Relaxed structures: ZnAl2GeN4

In ZnAl2GeN4, one Zn atom in 5 was replaced by Ag or Bi. All runs used one cell of 40 atoms, in which the atoms and the lattice relaxed.

ZnAl2GeN4 (I-42m), relaxed in r2SCAN0:
{"group": "I-42m", "cell": {"a": 4.44, "c": 8.675}, "sites": [["Al", "4d", 0, 0.5, 0.25], ["Ge", "2b", 0, 0, 0.5], ["N", "8i", 0.2326, 0.2326, 0.6305], ["Zn", "2a", 0, 0, 0]]}

Ag substituting for Zn in ZnAl2GeN4 (I-42m), 1 in 5, spin-polarized, relaxed in r2SCAN:
{"group": "I-4", "cell": {"a": 10.075, "c": 8.672}, "sites": [["Ag", "2a", 0, 0, 0], ["Al", "2c", 0, 0.5, 0.25], ["Al", "2d", 0, 0.5, 0.75], ["Al", "8g", 0.1002, 0.7987, 0.2497], ["Al", "8g", 0.1003, 0.7995, 0.7508], ["Ge", "2b", 0, 0, 0.5], ["Ge", "8g", 0.1007, 0.3051, 0.9987], ["N", "8g", 0.0405, 0.6526, 0.8688], ["N", "8g", 0.0466, 0.1388, 0.6325], ["N", "8g", 0.056, 0.6475, 0.3705], ["N", "8g", 0.0577, 0.1736, 0.1365], ["N", "8g", 0.2392, 0.2542, 0.8694], ["Zn", "8g", 0.1018, 0.2984, 0.5009]]}

Ag substituting for Zn in ZnAl2GeN4 (I-42m), 1 in 5, spin-polarized, relaxed in PBEsol:
{"group": "I-4", "cell": {"a": 10.067, "c": 8.689}, "sites": [["Ag", "2a", 0, 0, 0], ["Al", "2c", 0, 0.5, 0.25], ["Al", "2d", 0, 0.5, 0.75], ["Al", "8g", 0.1, 0.7995, 0.7507], ["Al", "8g", 0.1005, 0.799, 0.2497], ["Ge", "2b", 0, 0, 0.5], ["Ge", "8g", 0.1006, 0.3048, 0.9988], ["N", "8g", 0.0412, 0.6524, 0.8693], ["N", "8g", 0.0469, 0.1396, 0.6317], ["N", "8g", 0.0557, 0.6478, 0.3707], ["N", "8g", 0.0572, 0.1724, 0.1363], ["N", "8g", 0.2398, 0.2542, 0.8699], ["Zn", "8g", 0.1017, 0.2985, 0.5007]]}

Ag substituting for Zn in ZnAl2GeN4 (I-42m), 1 in 5, spin-polarized, relaxed in r2SCAN+D3(BJ):
{"group": "I-4", "cell": {"a": 10.044, "c": 8.641}, "sites": [["Ag", "2a", 0, 0, 0], ["Al", "2c", 0, 0.5, 0.25], ["Al", "2d", 0, 0.5, 0.75], ["Al", "8g", 0.1002, 0.7987, 0.2496], ["Al", "8g", 0.1003, 0.7995, 0.7508], ["Ge", "2b", 0, 0, 0.5], ["Ge", "8g", 0.1007, 0.3052, 0.9986], ["N", "8g", 0.0407, 0.6526, 0.8687], ["N", "8g", 0.0467, 0.1389, 0.6325], ["N", "8g", 0.0558, 0.6476, 0.3705], ["N", "8g", 0.0576, 0.1735, 0.1364], ["N", "8g", 0.2393, 0.2542, 0.8694], ["Zn", "8g", 0.1019, 0.2984, 0.501]]}

Ag substituting for Zn in ZnAl2GeN4 (I-42m), 1 in 5, spin-polarized, relaxed in r2SCAN0:
{"group": "I-4", "cell": {"a": 10.029, "c": 8.61}, "sites": [["Ag", "2a", 0, 0, 0], ["Al", "2c", 0, 0.5, 0.25], ["Al", "2d", 0, 0.5, 0.75], ["Al", "8g", 0.1, 0.7986, 0.2495], ["Al", "8g", 0.1003, 0.7995, 0.751], ["Ge", "2b", 0, 0, 0.5], ["Ge", "8g", 0.1009, 0.3052, 0.9985], ["N", "8g", 0.04, 0.6527, 0.8689], ["N", "8g", 0.0465, 0.1382, 0.6325], ["N", "8g", 0.0565, 0.6474, 0.3707], ["N", "8g", 0.0575, 0.1732, 0.135], ["N", "8g", 0.2389, 0.2545, 0.8694], ["Zn", "8g", 0.1018, 0.2984, 0.501]]}

Ag substituting for Zn in ZnAl2GeN4 (I-42m), 1 in 5, spin-polarized, relaxed in HSE06:
{"group": "I-4", "cell": {"a": 10.076, "c": 8.652}, "sites": [["Ag", "2a", 0, 0, 0], ["Al", "2c", 0, 0.5, 0.25], ["Al", "2d", 0, 0.5, 0.75], ["Al", "8g", 0.1001, 0.7987, 0.2494], ["Al", "8g", 0.1001, 0.7996, 0.7512], ["Ge", "2b", 0, 0, 0.5], ["Ge", "8g", 0.1009, 0.3052, 0.9984], ["N", "8g", 0.04, 0.6527, 0.8688], ["N", "8g", 0.0465, 0.1383, 0.6327], ["N", "8g", 0.0565, 0.6475, 0.3704], ["N", "8g", 0.0574, 0.173, 0.1349], ["N", "8g", 0.239, 0.2546, 0.8691], ["Zn", "8g", 0.1017, 0.2984, 0.501]]}

Bi substituting for Zn in ZnAl2GeN4 (I-42m), 1 in 5, spin-polarized, relaxed in r2SCAN:
{"group": "I-4", "cell": {"a": 10.118, "c": 8.782}, "sites": [["Al", "2c", 0, 0.5, 0.25], ["Al", "2d", 0, 0.5, 0.75], ["Al", "8g", 0.1011, 0.7961, 0.2562], ["Al", "8g", 0.1024, 0.7964, 0.7436], ["Bi", "2a", 0, 0, 0], ["Ge", "2b", 0, 0, 0.5], ["Ge", "8g", 0.0982, 0.3056, 0.9996], ["N", "8g", 0.0417, 0.6535, 0.8675], ["N", "8g", 0.0466, 0.1393, 0.6311], ["N", "8g", 0.0552, 0.6454, 0.3737], ["N", "8g", 0.06, 0.1804, 0.1494], ["N", "8g", 0.236, 0.2513, 0.8723], ["Zn", "8g", 0.1029, 0.299, 0.5007]]}

Bi substituting for Zn in ZnAl2GeN4 (I-42m), 1 in 5, spin-polarized, relaxed in PBEsol:
{"group": "I-4", "cell": {"a": 10.115, "c": 8.794}, "sites": [["Al", "2c", 0, 0.5, 0.25], ["Al", "2d", 0, 0.5, 0.75], ["Al", "8g", 0.1015, 0.796, 0.2566], ["Al", "8g", 0.1023, 0.7963, 0.7433], ["Bi", "2a", 0, 0, 0], ["Ge", "2b", 0, 0, 0.5], ["Ge", "8g", 0.098, 0.3056, 0.9995], ["N", "8g", 0.0425, 0.6533, 0.8678], ["N", "8g", 0.0468, 0.1399, 0.6306], ["N", "8g", 0.0546, 0.6455, 0.3742], ["N", "8g", 0.0598, 0.18, 0.1496], ["N", "8g", 0.2366, 0.251, 0.8729], ["Zn", "8g", 0.1029, 0.299, 0.5007]]}

Bi substituting for Zn in ZnAl2GeN4 (I-42m), 1 in 5, spin-polarized, relaxed in r2SCAN+D3(BJ):
{"group": "I-4", "cell": {"a": 10.087, "c": 8.749}, "sites": [["Al", "2c", 0, 0.5, 0.25], ["Al", "2d", 0, 0.5, 0.75], ["Al", "8g", 0.1012, 0.7961, 0.2563], ["Al", "8g", 0.1024, 0.7965, 0.7437], ["Bi", "2a", 0, 0, 0], ["Ge", "2b", 0, 0, 0.5], ["Ge", "8g", 0.0981, 0.3056, 0.9995], ["N", "8g", 0.0419, 0.6534, 0.8675], ["N", "8g", 0.0467, 0.1394, 0.6311], ["N", "8g", 0.055, 0.6454, 0.3739], ["N", "8g", 0.06, 0.1806, 0.1496], ["N", "8g", 0.2361, 0.2513, 0.8723], ["Zn", "8g", 0.1029, 0.2989, 0.5007]]}

Bi substituting for Zn in ZnAl2GeN4 (I-42m), 1 in 5, spin-polarized, relaxed in HSE06:
{"group": "I-4", "cell": {"a": 10.106, "c": 8.771}, "sites": [["Al", "2c", 0, 0.5, 0.25], ["Al", "2d", 0, 0.5, 0.75], ["Al", "8g", 0.1014, 0.7963, 0.2564], ["Al", "8g", 0.1021, 0.7967, 0.7437], ["Bi", "2a", 0, 0, 0], ["Ge", "2b", 0, 0, 0.5], ["Ge", "8g", 0.0978, 0.3045, 0.9998], ["N", "8g", 0.0415, 0.6536, 0.8678], ["N", "8g", 0.0466, 0.1391, 0.6304], ["N", "8g", 0.0562, 0.645, 0.374], ["N", "8g", 0.0597, 0.1801, 0.1504], ["N", "8g", 0.2355, 0.2515, 0.8723], ["Zn", "8g", 0.1026, 0.2991, 0.4999]]}
